Relaxed structures: Ti2VS2Se4

In Ti2VS2Se4, every V atom was replaced by Cr, Nb or Mo. Each began in the structure of Ti2VS2Se4, and the atoms and the lattice relaxed within its symmetry.

Ti2VS2Se4 (P3m1), spin-polarized, relaxed in rev-vdW-DF2 (VASP):
{"group": "P3m1", "cell": {"a": 3.42, "c": 17.808}, "sites": [["S", "1b", "1/3", "2/3", 0.4172], ["S", "1c", "2/3", "1/3", 0.9176], ["Se", "1b", "1/3", "2/3", 0.0801], ["Se", "1b", "1/3", "2/3", 0.7578], ["Se", "1c", "2/3", "1/3", 0.2487], ["Se", "1c", "2/3", "1/3", 0.5789], ["Ti", "1a", 0, 0, 0.3403], ["Ti", "1a", 0, 0, 0.6683], ["V", "1a", 0, 0, 0.9911]]}

Ti2NbS2Se4 (P3m1), held on the lattice of Ti2VS2Se4, relaxed in rev-vdW-DF2 (VASP):
{"group": "P3m1", "cell": {"a": 3.42, "c": 17.807}, "sites": [["Nb", "1a", 0, 0, 0.9937], ["S", "1b", "1/3", "2/3", 0.4189], ["S", "1c", "2/3", "1/3", 0.9095], ["Se", "1b", "1/3", "2/3", 0.0894], ["Se", "1b", "1/3", "2/3", 0.7544], ["Se", "1c", "2/3", "1/3", 0.2508], ["Se", "1c", "2/3", "1/3", 0.576], ["Ti", "1a", 0, 0, 0.3421], ["Ti", "1a", 0, 0, 0.6651]]}
